Fe8Al2Si (C2/m)

The starting structure is a calculated one from the Alexandria database (agm005967902).

Method
The geometry is from PBEsol (our DFT code, 420 eV cutoff) under symmetry constraints. Single-point runs followed with the hybrid HSE06 (our DFT code) and r2SCAN (VASP). Values from the machine-learned potential PET-OMat-S follow a separate relaxation.

Computing times, on virtual CPUs of a shared AMD EPYC server
Method | k-points | One run
PBEsol (our DFT code) | 9×9×6 | 2.5 min on 4 CPUs
r2SCAN (VASP) | 9×9×6 | not given
HSE06 (our DFT code) | 9×9×6 | 2.3 min on 16 CPUs
HISS (our DFT code) | 9×9×6 | 4.5 min on 16 CPUs
PET-OMat-S | n/a | under 1 s on 1 CPU
PBEsol+DMFT (w2dynamics) | 10×10×6 | not given
One run is the wall time to compute the 11-atom cell from scratch, at fixed geometry with those k-points, plus any analysis of its bands, orbitals and charges, which differs between methods. DMFT's k-points and times are for primitive cells, which can have fewer atoms, and one run covers its bands and all the iterations of its loop.

HSE06 tends to make a metal's bands too wide and its moments too large, so a GGA is often nearer to measurement. The density of states is a broadened average over interpolated bands, and can be 20% or more from the value at the Fermi level itself. The spins were started parallel, and another order may lie lower.

Structure
The crystal is monoclinic (C2/m). Its primitive cell in POSCAR format:
Fe8Al2Si
1.0
5.801 -1.9582 -0.1256
5.801 1.9582 -0.1256
-2.9916 0 5.3476
Al Si Fe
2 1 8
Direct
0.2737 0.2737 0.3643
0.7263 0.7263 0.6357
0 0 0
0.0846 0.0846 0.4474
0.9154 0.9154 0.5526
0.1815 0.1815 0.901
0.8185 0.8185 0.099
0.3702 0.3702 0.8337
0.6298 0.6298 0.1663
0.4573 0.4573 0.2747
0.5427 0.5427 0.7253

Stability
At 0 K, PBEsol finds no imaginary vibration at the zone centre.

Properties
Formation energy (eV/atom): PBEsol gives −0.246, PET-OMat-S gives −0.231
Spin moment per atom (μB): PBEsol gives 0.97, HSE06 gives 1.86, r2SCAN gives 1.60
Volume per atom (Å³): PBEsol gives 10.91, PET-OMat-S gives 11.56
Bulk modulus (GPa): PET-OMat-S gives 142
Density of states within 0.4 eV of E_F (states/eV per atom): PBEsol gives 1.00, HSE06 gives 0.34, r2SCAN gives 0.65
Highest phonon at Γ (cm⁻¹): PBEsol gives 389, PET-OMat-S gives 360

It has no band gap in PBEsol, and the states at the Fermi level are mainly Fe d. It has none in HSE06 or HISS either. Dynamical mean-field theory (PBEsol+DMFT in w2dynamics; U = 6.6 eV and J = 0.82 eV on Fe d) describes the paramagnet at 600 K. Such results depend on U and J. The paramagnet is a bad metal, in which d electrons of Fe scatter too strongly to form quasiparticles, so it has no mass enhancement. It has unscreened d moments of up to 1.8 μB.